Relaxed structures: Fe3Sn

In Fe3Sn, the spins of the Fe atoms were started parallel, alternating in sign from one plane of Fe to the next, or absent. The atoms, the lattice and the sizes of the moments relaxed in each state.

Fe3Sn (P63/mmc), spins ferromagnetic, relaxed in PBEsol (VASP):
{"group": "P6_3/mmc", "cell": {"a": 5.353, "c": 4.253}, "sites": [["Fe", "6h", 0.1518, 0.3036, 0.25], ["Sn", "2d", "1/3", "2/3", 0.75]]}

Fe3Sn (P63/mmc), spins alternating (0001) planes, relaxed in PBEsol (VASP):
{"group": "P6_3/mmc", "cell": {"a": 5.254, "c": 4.363}, "sites": [["Fe", "6h", 0.1541, 0.3081, 0.25], ["Sn", "2d", "1/3", "2/3", 0.75]]}

Fe3Sn (P63/mmc), no spin, relaxed in PBEsol (VASP):
{"group": "P6_3/mmc", "cell": {"a": 5.26, "c": 4.116}, "sites": [["Fe", "6h", 0.1546, 0.3092, 0.25], ["Sn", "2d", "1/3", "2/3", 0.75]]}
